Relaxed structures: AuScSn2O6

Hydrostatic pressure was applied to AuScSn2O6. The atoms and the lattice relaxed at each pressure.

AuScSn2O6 (Pmm2), at 2.5 GPa, relaxed in PBEsol (VASP):
{"group": "Pmm2", "cell": {"a": 3.963, "b": 8.372, "c": 3.961}, "sites": [["Au", "1a", 0, 0, 0.766], ["O", "1c", 0.5, 0, 0.5976], ["O", "1d", 0.5, 0.5, 0.569], ["O", "2g", 0, 0.3146, 0.4787], ["O", "2h", 0.5, 0.2846, 0.9815], ["Sc", "1b", 0, 0.5, 0.8225], ["Sn", "2h", 0.5, 0.2542, 0.472]]}

AuScSn2O6 (Pmm2), at 5 GPa, relaxed in PBEsol (VASP):
{"group": "Pmm2", "cell": {"a": 3.942, "b": 8.228, "c": 3.952}, "sites": [["Au", "1a", 0, 0, 0.7992], ["O", "1c", 0.5, 0, 0.6075], ["O", "1d", 0.5, 0.5, 0.5595], ["O", "2g", 0, 0.311, 0.4746], ["O", "2h", 0.5, 0.2866, 0.9758], ["Sc", "1b", 0, 0.5, 0.8217], ["Sn", "2h", 0.5, 0.2518, 0.4654]]}

AuScSn2O6 (Pmm2), at 7.5 GPa, relaxed in PBEsol (VASP):
{"group": "Pmm2", "cell": {"a": 3.887, "b": 7.991, "c": 3.984}, "sites": [["Au", "1a", 0, 0, 0.8887], ["O", "1c", 0.5, 0, 0.5973], ["O", "1d", 0.5, 0.5, 0.5432], ["O", "2g", 0, 0.3022, 0.4743], ["O", "2h", 0.5, 0.2871, 0.9643], ["Sc", "1b", 0, 0.5, 0.813], ["Sn", "2h", 0.5, 0.2461, 0.4501]]}

AuScSn2O6 (Pmm2), at 10 GPa, relaxed in PBEsol (VASP):
{"group": "Pmm2", "cell": {"a": 3.863, "b": 7.911, "c": 3.972}, "sites": [["Au", "1a", 0, 0, 0.9097], ["O", "1c", 0.5, 0, 0.6054], ["O", "1d", 0.5, 0.5, 0.5344], ["O", "2g", 0, 0.2991, 0.4735], ["O", "2h", 0.5, 0.2908, 0.96], ["Sc", "1b", 0, 0.5, 0.8134], ["Sn", "2h", 0.5, 0.2445, 0.4448]]}
